Relaxed structures: SiS2

In SiS2 at 8 GPa, every S atom was replaced by O or Se. Each began in the structure of SiS2, and the atoms and the lattice relaxed at 8 GPa within its symmetry.

SiSe2 (Ibam), at 8 GPa, relaxed in PBE+D3(BJ) (Quantum ESPRESSO):
{"group": "Ibam", "cell": {"a": 4.825, "b": 9.542, "c": 5.452}, "sites": [["Se", "8j", 0.2363, 0.3648, 0.5], ["Si", "4a", 0, 0, 0.25]]}
